Relaxed structures: Ga8P3As4Sb

In Ga8P3As4Sb, a fraction x of the Ga atoms was replaced by Al. Every composition used one cell of 16 atoms with 8 of these sites, and the atoms and the lattice relaxed.

Al3Ga5P3As4Sb (Pm), relaxed in PBEsol (our DFT code):
{"group": "Pm", "cell": {"a": 6.908, "b": 3.994, "c": 13.232, "beta": 100.11}, "sites": [["Al", "1a", 0.2532, 0, 0.7628], ["Al", "1a", 0.5204, 0, 0.4971], ["Al", "1a", 0.7475, 0, 0.2417], ["As", "1a", 0.4398, 0, 0.3084], ["As", "1a", 0.9343, 0, 0.8168], ["As", "1b", 0.4443, 0.5, 0.819], ["As", "1b", 0.9316, 0.5, 0.3058], ["Ga", "1a", 0.9999, 0, 0.006], ["Ga", "1b", 0.2485, 0.5, 0.2459], ["Ga", "1b", 0.5041, 0.5, 0.0066], ["Ga", "1b", 0.7506, 0.5, 0.747], ["Ga", "1b", 0.9768, 0.5, 0.4931], ["P", "1a", 0.6871, 0, 0.0618], ["P", "1b", 0.1875, 0.5, 0.0628], ["P", "1b", 0.686, 0.5, 0.5621], ["Sb", "1a", 0.1884, 0, 0.5632]]}

Al3Ga5P3As4Sb (Pm), relaxed in r2SCAN (our DFT code):
{"group": "Pm", "cell": {"a": 6.922, "b": 4.001, "c": 13.258, "beta": 100.1}, "sites": [["Al", "1a", 0.2532, 0, 0.7627], ["Al", "1a", 0.5199, 0, 0.4971], ["Al", "1a", 0.7477, 0, 0.242], ["As", "1a", 0.4403, 0, 0.3086], ["As", "1a", 0.9346, 0, 0.8166], ["As", "1b", 0.4436, 0.5, 0.8189], ["As", "1b", 0.9315, 0.5, 0.3057], ["Ga", "1a", 0.9997, 0, 0.0057], ["Ga", "1b", 0.2488, 0.5, 0.2461], ["Ga", "1b", 0.5041, 0.5, 0.0064], ["Ga", "1b", 0.7504, 0.5, 0.7472], ["Ga", "1b", 0.9771, 0.5, 0.4931], ["P", "1a", 0.6872, 0, 0.0621], ["P", "1b", 0.1876, 0.5, 0.0629], ["P", "1b", 0.686, 0.5, 0.5618], ["Sb", "1a", 0.1883, 0, 0.5632]]}

Al4Ga4P3As4Sb (Pm), relaxed in PBEsol (our DFT code):
{"group": "Pm", "cell": {"a": 6.912, "b": 3.994, "c": 13.242, "beta": 100.11}, "sites": [["Al", "1b", 0.2498, 0.5, 0.2458], ["Al", "1b", 0.5035, 0.5, 0.007], ["Al", "1b", 0.752, 0.5, 0.7467], ["Al", "1b", 0.9737, 0.5, 0.4921], ["As", "1a", 0.4403, 0, 0.3092], ["As", "1a", 0.936, 0, 0.8165], ["As", "1b", 0.4471, 0.5, 0.8196], ["As", "1b", 0.9324, 0.5, 0.3052], ["Ga", "1a", 0.2553, 0, 0.7627], ["Ga", "1a", 0.5169, 0, 0.4979], ["Ga", "1a", 0.7469, 0, 0.2413], ["Ga", "1a", 0.9996, 0, 0.0056], ["P", "1a", 0.6865, 0, 0.0615], ["P", "1b", 0.1871, 0.5, 0.0626], ["P", "1b", 0.6852, 0.5, 0.5622], ["Sb", "1a", 0.1878, 0, 0.5641]]}

Al4Ga4P3As4Sb (Pm), relaxed in r2SCAN (our DFT code):
{"group": "Pm", "cell": {"a": 6.925, "b": 4.0, "c": 13.265, "beta": 100.09}, "sites": [["Al", "1b", 0.2496, 0.5, 0.2459], ["Al", "1b", 0.5036, 0.5, 0.0067], ["Al", "1b", 0.7516, 0.5, 0.7471], ["Al", "1b", 0.9742, 0.5, 0.4921], ["As", "1a", 0.4398, 0, 0.3091], ["As", "1a", 0.9357, 0, 0.8162], ["As", "1b", 0.4466, 0.5, 0.8196], ["As", "1b", 0.9325, 0.5, 0.3054], ["Ga", "1a", 0.2549, 0, 0.7624], ["Ga", "1a", 0.5169, 0, 0.4978], ["Ga", "1a", 0.7469, 0, 0.2416], ["Ga", "1a", 0.9997, 0, 0.0054], ["P", "1a", 0.6864, 0, 0.0616], ["P", "1b", 0.1877, 0.5, 0.0629], ["P", "1b", 0.6861, 0.5, 0.5623], ["Sb", "1a", 0.1878, 0, 0.5638]]}

Al7GaP3As4Sb (Pm), relaxed in PBEsol (our DFT code):
{"group": "Pm", "cell": {"a": 6.923, "b": 3.999, "c": 13.263, "beta": 100.07}, "sites": [["Al", "1a", 0.0002, 0, 0.0061], ["Al", "1a", 0.2532, 0, 0.7629], ["Al", "1a", 0.5198, 0, 0.4972], ["Al", "1b", 0.25, 0.5, 0.2457], ["Al", "1b", 0.5039, 0.5, 0.0069], ["Al", "1b", 0.7507, 0.5, 0.7473], ["Al", "1b", 0.9742, 0.5, 0.4923], ["As", "1a", 0.4407, 0, 0.3088], ["As", "1a", 0.934, 0, 0.817], ["As", "1b", 0.4453, 0.5, 0.8195], ["As", "1b", 0.9323, 0.5, 0.3053], ["Ga", "1a", 0.7473, 0, 0.2411], ["P", "1a", 0.6867, 0, 0.0613], ["P", "1b", 0.1876, 0.5, 0.0625], ["P", "1b", 0.6851, 0.5, 0.5627], ["Sb", "1a", 0.1888, 0, 0.5634]]}

Al7GaP3As4Sb (Pm), relaxed in r2SCAN (our DFT code):
{"group": "Pm", "cell": {"a": 6.935, "b": 4.004, "c": 13.282, "beta": 100.05}, "sites": [["Al", "1a", 0.0002, 0, 0.0058], ["Al", "1a", 0.2533, 0, 0.7628], ["Al", "1a", 0.5195, 0, 0.4972], ["Al", "1b", 0.25, 0.5, 0.2457], ["Al", "1b", 0.5039, 0.5, 0.0067], ["Al", "1b", 0.7506, 0.5, 0.7475], ["Al", "1b", 0.9747, 0.5, 0.4923], ["As", "1a", 0.4402, 0, 0.3089], ["As", "1a", 0.9343, 0, 0.8168], ["As", "1b", 0.4448, 0.5, 0.8194], ["As", "1b", 0.9326, 0.5, 0.3055], ["Ga", "1a", 0.7471, 0, 0.2413], ["P", "1a", 0.6869, 0, 0.0614], ["P", "1b", 0.1877, 0.5, 0.0626], ["P", "1b", 0.6856, 0.5, 0.5626], ["Sb", "1a", 0.1887, 0, 0.5633]]}

Al8P3As4Sb (Pm), relaxed in PBEsol (our DFT code):
{"group": "Pm", "cell": {"a": 6.926, "b": 4.001, "c": 13.264, "beta": 100.07}, "sites": [["Al", "1a", 0.0004, 0, 0.006], ["Al", "1a", 0.2533, 0, 0.7631], ["Al", "1a", 0.5195, 0, 0.4973], ["Al", "1a", 0.7472, 0, 0.2413], ["Al", "1b", 0.2497, 0.5, 0.2459], ["Al", "1b", 0.5039, 0.5, 0.0068], ["Al", "1b", 0.7508, 0.5, 0.7472], ["Al", "1b", 0.9748, 0.5, 0.4922], ["As", "1a", 0.4403, 0, 0.3089], ["As", "1a", 0.934, 0, 0.817], ["As", "1b", 0.4453, 0.5, 0.8194], ["As", "1b", 0.9322, 0.5, 0.305], ["P", "1a", 0.6868, 0, 0.0612], ["P", "1b", 0.1877, 0.5, 0.0625], ["P", "1b", 0.6854, 0.5, 0.5625], ["Sb", "1a", 0.1888, 0, 0.5637]]}

Al8P3As4Sb (Pm), relaxed in rMS-RPBEl (VASP):
{"group": "Pm", "cell": {"a": 6.99, "b": 4.035, "c": 13.383, "beta": 100.05}, "sites": [["Al", "1a", 0.0004, 0, 0.006], ["Al", "1a", 0.2533, 0, 0.7629], ["Al", "1a", 0.5197, 0, 0.4974], ["Al", "1a", 0.747, 0, 0.2413], ["Al", "1b", 0.2495, 0.5, 0.2458], ["Al", "1b", 0.5041, 0.5, 0.0069], ["Al", "1b", 0.7506, 0.5, 0.7471], ["Al", "1b", 0.9745, 0.5, 0.4923], ["As", "1a", 0.4403, 0, 0.3088], ["As", "1a", 0.9343, 0, 0.8168], ["As", "1b", 0.445, 0.5, 0.8195], ["As", "1b", 0.9319, 0.5, 0.3051], ["P", "1a", 0.6872, 0, 0.0615], ["P", "1b", 0.1879, 0.5, 0.0628], ["P", "1b", 0.6857, 0.5, 0.5624], ["Sb", "1a", 0.1886, 0, 0.5635]]}
